Relaxed structures: SnSi4C2Ge3

One point defect at a time was put into SnSi4C2Ge3: Ge-on-C antisite; C-on-Si antisite (next to 1 C); C interstitial. The perfect cell has 30 atoms. Its lattice was held, and the atoms relaxed.

SnSi4C2Ge3 (Cm), relaxed in PBEsol:
{"group": "Cm", "cell": {"a": 6.345, "b": 18.487, "c": 3.514, "beta": 123.58}, "sites": [["C", "4b", 0.2379, 0.105, 0.7381], ["Ge", "2a", 0.311, 0.5, 0.8115], ["Ge", "4b", 0.2448, 0.3005, 0.7445], ["Si", "4b", 0.0566, 0.107, 0.0566], ["Si", "4b", 0.4561, 0.1863, 0.9559], ["Sn", "2a", 0.448, 0, 0.9484]]}

A neutral Ge-on-C antisite in SnSi4C2Ge3 (Cm), 30-atom cell, relaxed in r2SCAN:
30
Lattice="-3.5485 0 -5.2724 -7.1095 0 5.2807 -1.7743 9.2488 -2.6362" pbc="T T T"
Si -3.511 5.505 -5.2
Si -7.125 5.818 -5.062
Sn -7.111 9.243 -5.064
Ge -3.557 0.039 -4.272
Ge -7.109 3.684 -3.963
Ge -3.551 3.573 -3.908
C -7.213 7.315 -3.898
Ge -3.542 7.362 -3.863
Si -8.872 7.28 -2.902
Si -5.65 7.298 -2.76
Sn -1.758 0.279 -2.541
Si -8.842 3.414 -2.429
Si -5.346 3.457 -2.445
Si -1.797 3.492 -2.424
C -5.329 1.951 -1.298
C -1.778 2.036 -1.25
Ge -8.801 5.507 -1.32
Ge -1.795 5.528 -1.273
C -8.876 1.945 -1.228
Ge -5.386 5.523 -1.238
Si -10.683 1.952 -0.303
Si -7.074 1.976 -0.298
Si -3.556 1.979 -0.323
Si -7.109 5.749 0.292
Ge -7.04 0.024 0.991
Ge -3.629 0.057 1.052
Ge -7.107 3.656 1.396
C -6.994 7.291 1.404
Si -8.553 7.288 2.528
Sn -5.35 0.014 2.938

A neutral Ge-on-C antisite in SnSi4C2Ge3 (Cm), 30-atom cell, relaxed in PBEsol:
30
Lattice="-3.5117 0 -5.2845 -7.0294 0 5.2885 -1.7559 9.2434 -2.6422" pbc="T T T"
Si -3.46 5.502 -5.196
Si -7.055 5.819 -5.079
Ge -3.511 0.038 -4.284
Ge -7.035 3.684 -4.003
Ge -3.504 3.563 -3.922
C -7.138 7.314 -3.931
Ge -3.504 7.358 -3.848
Si -8.771 7.266 -2.928
Si -5.616 7.291 -2.769
Sn -1.695 0.27 -2.534
Si -5.293 3.461 -2.46
Sn -5.305 0.003 -2.423
Si -8.731 3.416 -2.428
Si -1.773 3.472 -2.415
C -5.271 1.961 -1.318
Ge -8.692 5.511 -1.341
Ge -5.339 5.514 -1.255
Ge -1.772 5.503 -1.271
C -8.767 1.969 -1.219
C -1.755 2.019 -1.245
Si -3.527 1.982 -0.352
Si -10.556 1.954 -0.317
Si -6.99 2.01 -0.327
Si -7.037 5.74 0.309
Ge -6.91 0.037 0.935
Ge -3.669 0.07 1.047
Ge -7.02 3.646 1.396
C -6.917 7.271 1.411
Si -8.446 7.263 2.55
Sn -5.339 0.014 3.029

A neutral C-on-Si antisite (next to 1 C) in SnSi4C2Ge3 (Cm), 30-atom cell, relaxed in r2SCAN (doubtful: the result may have an error that comes from the set-up or the analysis):
30
Lattice="-3.5485 0 -5.2724 -7.1095 0 5.2807 -1.7743 9.2488 -2.6362" pbc="T T T"
Ge -5.984 9.239 -7.331
Ge -5.122 5.659 -6.36
C -3.543 5.705 -5.056
Si -7.075 5.793 -5.012
Sn -3.686 9.189 -4.83
Sn -6.633 9.204 -4.747
C -3.507 6.846 -4.055
Ge -3.541 3.877 -4.041
Ge -7.13 3.706 -3.851
C -7.145 7.234 -3.789
Si -5.258 7.12 -2.971
Si -8.943 7.274 -2.814
Si -5.297 3.464 -2.45
Si -1.793 3.669 -2.445
Si -8.914 3.486 -2.344
Ge -4.976 9.205 -1.826
C -8.887 1.921 -1.265
C -1.835 2.179 -1.335
C -5.306 1.981 -1.25
Ge -5.317 5.521 -1.25
Ge -9.067 5.559 -1.078
Si -10.74 2.072 -0.365
Si -7.123 1.971 -0.266
Si -3.515 2.063 -0.303
Si -7.122 5.812 0.244
Sn -6.944 9.247 0.16
Ge -7.209 0.021 1.109
Ge -7.094 3.715 1.367
C -7.085 7.33 1.391
Si -8.894 7.169 2.288

A neutral C-on-Si antisite (next to 1 C) in SnSi4C2Ge3 (Cm), 30-atom cell, relaxed in PBEsol (doubtful: the result may have an error that comes from the set-up or the analysis):
30
Lattice="-3.5117 0 -5.2845 -7.0294 0 5.2885 -1.7559 9.2434 -2.6422" pbc="T T T"
Ge -5.846 9.241 -7.321
Ge -5.066 5.67 -6.377
C -3.509 5.712 -5.056
Si -7.007 5.795 -5.016
Sn -6.641 9.192 -4.751
Sn -3.664 9.188 -4.847
Ge -3.504 3.88 -4.077
C -3.475 6.831 -4.058
Ge -7.056 3.702 -3.873
C -7.076 7.221 -3.78
Si -5.195 7.112 -2.992
Si -8.844 7.261 -2.823
Si -5.233 3.447 -2.452
Si -1.786 3.674 -2.439
Si -8.818 3.487 -2.335
Ge -4.894 9.195 -1.833
C -8.786 1.919 -1.269
C -1.821 2.169 -1.346
Ge -5.259 5.511 -1.27
C -5.26 1.978 -1.242
Ge -8.974 5.558 -1.077
Si -10.611 2.078 -0.4
Si -7.045 1.977 -0.28
Si -3.48 2.057 -0.312
Si -7.037 5.815 0.25
Sn -6.861 9.241 0.171
Ge -7.132 0.024 1.101
Ge -7.015 3.715 1.362
C -7 7.328 1.393
Si -8.792 7.16 2.269

A neutral C interstitial in SnSi4C2Ge3 (Cm), 30-atom cell, relaxed in r2SCAN:
31
Lattice="-3.5485 0 -5.2724 -7.1095 0 5.2807 -1.7743 9.2488 -2.6362" pbc="T T T"
Sn -4.021 9.016 -5.075
Sn -7.01 9.186 -5.062
Si -3.553 5.691 -5.01
Si -7.107 5.778 -5.047
Ge -6.968 3.643 -3.992
C -3.605 7.16 -3.887
C -7.153 7.262 -3.858
Ge -3.399 3.63 -3.823
Si -5.358 7.188 -2.9
Si -8.943 7.318 -2.867
Si -8.702 3.537 -2.468
Si -5.254 3.344 -2.406
Ge -5.498 9.07 -1.456
C -8.59 2.025 -1.33
C -1.121 2.37 -1.331
Ge -5.313 5.478 -1.294
C -5.344 1.851 -1.223
Ge -8.872 5.578 -1.244
Ge -1.76 5.786 -1.248
C -2.021 1.373 -0.852
Si -10.193 2.171 -0.373
Si -7.018 1.978 -0.267
Si -3.746 1.76 -0.143
Si -7.066 5.869 0.208
Ge -0.67 0.292 0.364
Ge -7.366 0.051 1.113
Ge -6.956 3.787 1.311
C -7.142 7.336 1.415
Si -8.973 7.379 2.299
Si -8.673 3.751 2.862
Sn -5.531 0.026 2.951

A neutral C interstitial in SnSi4C2Ge3 (Cm), 30-atom cell, relaxed in PBEsol:
31
Lattice="-3.5117 0 -5.2845 -7.0294 0 5.2885 -1.7559 9.2434 -2.6422" pbc="T T T"
Sn -3.99 9.001 -5.1
Sn -6.941 9.161 -5.058
Si -3.528 5.687 -5.003
Si -7.047 5.776 -5.049
Ge -6.873 3.634 -4.034
C -7.096 7.249 -3.855
C -3.575 7.166 -3.891
Ge -3.35 3.632 -3.827
Si -5.309 7.172 -2.922
Si -8.85 7.304 -2.88
Si -8.586 3.536 -2.476
Si -5.197 3.317 -2.406
Ge -5.46 9.046 -1.46
C -8.471 2.031 -1.346
C -1.1 2.372 -1.334
Ge -5.263 5.456 -1.315
Ge -8.786 5.571 -1.251
Ge -1.747 5.815 -1.252
C -5.281 1.831 -1.232
C -1.994 1.355 -0.878
Si -10.06 2.193 -0.376
Si -6.926 1.986 -0.272
Si -3.7 1.742 -0.156
Si -6.991 5.884 0.214
Ge -0.666 0.301 0.355
Ge -7.283 0.052 1.099
Ge -6.87 3.795 1.305
C -7.062 7.34 1.423
Si -8.869 7.384 2.292
Si -8.566 3.769 2.891
Sn -5.5 0.043 2.994
